Relaxed structures: TlGaGe2Te2

Sheets with different numbers of (0001) layers were taken from layered TlGaGe2Te2, stacked as in the bulk. Each sheet stands free in vacuum, and its atoms and in-plane lattice relaxed.

A sheet of TlGaGe2Te2 (R3m), 1 layer, relaxed in PBE+D3(BJ) (VASP):
6
Lattice="4.1557 0 0 -2.0779 3.599 0 0 0 21.685" pbc="T T F"
Te 0 0 6.483
Ga 2.078 1.2 7.724
Ge 2.078 1.2 10.181
Ge 0 2.399 10.94
Tl 0 2.399 13.607
Te 0 0 15.198

A sheet of TlGaGe2Te2 (R3m), 2 layers, relaxed in PBE+D3(BJ) (VASP):
12
Lattice="4.1545 0 0 -2.0773 3.5979 0 0 0 33.4796" pbc="T T F"
Te 0 0 6.447
Ga 2.077 1.199 7.688
Ge 2.077 1.199 10.144
Ge 0 2.399 10.905
Tl 0 2.399 13.574
Te 0 0 15.161
Te 0 2.399 18.311
Ga 0 0 19.549
Ge 0 0 22.004
Ge 2.077 1.199 22.773
Tl 2.077 1.199 25.442
Te 0 2.399 27.034
